Tetragonal Zr2Ta3NbN2 from first principles

Zr2Ta3NbN2 was derived from HfNb2N (P4/nmm) by replacing Hf by Zr, then replacing 75% of the Nb by Ta in an ordered pattern.

r2SCAN: meta-GGA DFT (our DFT code), gave the structure
HSE06: hybrid DFT (our DFT code), at the r2SCAN geometry
PBEsol: plane-wave DFT (VASP), relaxed for itself
PET-OMat-S: machine-learned potential, relaxed for itself

Computing times, on virtual CPUs of a shared AMD EPYC server
Method | k-points | One run
r2SCAN (our DFT code) | 12×12×4 | 77 s on 1 CPU
r2SCAN (VASP) | 12×12×4 | not given
PBEsol (VASP) | 12×12×4 | not given
r2SCAN+SOC (our DFT code) | 12×12×4 | 1.8 min on 2 CPUs
HSE06 (our DFT code) | 10×10×3 | 63 s on 4 CPUs
sX-LDA (VASP) | 10×10×4 | not given
PET-OMat-S | n/a | under 1 s on 1 CPU
PBEsol+DMFT (w2dynamics) | 12×12×4 | not given
One run is the wall time to compute the 8-atom cell from scratch, at fixed geometry with those k-points, plus any analysis of its bands, orbitals and charges, which differs between methods. sX-LDA (VASP) takes its exact exchange from every second k-point along each axis. DMFT's k-points and times are for primitive cells, which can have fewer atoms, and one run covers its bands and all the iterations of its loop.

HSE06 tends to make a metal's bands too wide and its moments too large, so a GGA is often nearer to measurement. The density of states is a broadened average over interpolated bands, and can be 20% or more from the value at the Fermi level itself. The k-mesh alone can make changes of about 3% in the density of states, so its trend here is hardly resolved.

data_Zr2Ta3NbN2
_symmetry_space_group_name_H-M 'P4mm'
_symmetry_Int_Tables_number 99
_cell_length_a 3.322
_cell_length_b 3.322
_cell_length_c 11.155
_cell_angle_alpha 90
_cell_angle_beta 90
_cell_angle_gamma 90
loop_
_atom_site_label
_atom_site_fract_x
_atom_site_fract_y
_atom_site_fract_z
N1 0.5 0.5 0.8996
N2 0 0 0.1001
Ta1 0.5 0.5 0.4268
Nb1 0 0 0.5744
Ta2 0.5 0.5 0.7117
Ta3 0 0 0.2874
Zr1 0.5 0.5 0.0988
Zr2 0 0 0.9013

At 0 K, PET-OMat-S finds no imaginary vibration in a supercell of 32 atoms.

Property | r2SCAN | HSE06 | PBEsol | PET-OMat-S
Formation energy (eV/atom) | −0.942 | n/a | −0.952 | −0.880
Volume per atom (Å³) | 15.39 | n/a | 15.05 | 15.51
Bulk modulus (GPa) | n/a | n/a | n/a | 191
Density of states at E_F (states/eV per atom) | 0.61 | 0.46 | 0.62 | n/a

It has no band gap in r2SCAN, and the states at the Fermi level are mainly Ta d and Zr d. It has none in HSE06 or sX-LDA either. Dynamical mean-field theory (PBEsol+DMFT in w2dynamics; U = 3.1 eV and J = 0.48 eV on Nb d; a static U of 6 eV on N p) describes the paramagnet at 600 K. Such results depend on U and J, and some true Mott insulators stay metals. The paramagnet is a Fermi liquid. It has a mass enhancement of 1.0 and no large unscreened d moment.